Orthorhombic Ba4SeS2Te from first principles

This crystal was modelled from Ba4Se3Te (Pmmm) by replacing 66.7% of the Se by S in an ordered pattern.

Method
We optimised the atoms and lattice with plane-wave HSE06 in our DFT code, keeping the symmetry. We then ran MGGAC (VASP) on the result. For comparison we relaxed it with r2SCAN (our DFT code) and the machine-learned potential MACE-MPA-0.

Computing times, on virtual CPUs of a shared Intel Xeon server
Method | k-points | One run
HSE06 (our DFT code) | 5×4×3 | 4.8 min on 2 CPUs
r2SCAN (our DFT code) | 5×4×3 | 2.7 min on 1 CPU
mBJ (VASP) | 5×4×3 | not given
MGGAC (VASP) | 5×4×3 | not given
MACE-MPA-0 | n/a | under 1 s on 1 CPU
One run is the wall time to compute the 8-atom cell from scratch, at fixed geometry with those k-points, plus any analysis of its bands, orbitals and charges, which differs between methods.

Spin-orbit coupling is left out of the properties listed below, though the crystal holds Te. The formation energy's elemental references include the S8 molecule. MGGAC is a meta-GGA whose exchange comes from a model hole and depends on the kinetic energy density alone.

Structure
{"space_group": "Pmmm (No. 47)", "abc_angstrom": [4.686, 6.661, 9.397], "angles": [90, 90, 90], "sites": [["Se", "1g", 0, 0.5, 0.5], ["S", "2s", 0.5, 0, 0.2542], ["Te", "1e", 0, 0.5, 0], ["Ba", "1a", 0, 0, 0], ["Ba", "1c", 0, 0, 0.5], ["Ba", "2t", 0.5, 0.5, 0.2624]]}

Stability
At 0 K, HSE06 finds no imaginary vibration at the zone centre. Its HSE06 energy of mixing from Ba4Se3Te and Ba4S3Te in the Pmmm structure is +16 meV/atom.

Properties
Band gap (eV): HSE06 gives 2.64, r2SCAN gives 2.23, MGGAC gives 2.58
Formation energy (eV/atom): HSE06 gives −2.193, r2SCAN gives −2.299, MACE-MPA-0 gives −1.958
Volume per atom (Å³): HSE06 gives 36.66, r2SCAN gives 36.91, MACE-MPA-0 gives 37.28
Bulk modulus (GPa): MACE-MPA-0 gives 40
Harmonic-mean hole mass (m_e): r2SCAN gives 0.52, MGGAC gives 0.60
Shear modulus (GPa): MACE-MPA-0 gives 23
Debye temperature from elasticity (K): MACE-MPA-0 gives 223

In HSE06 the gap is direct.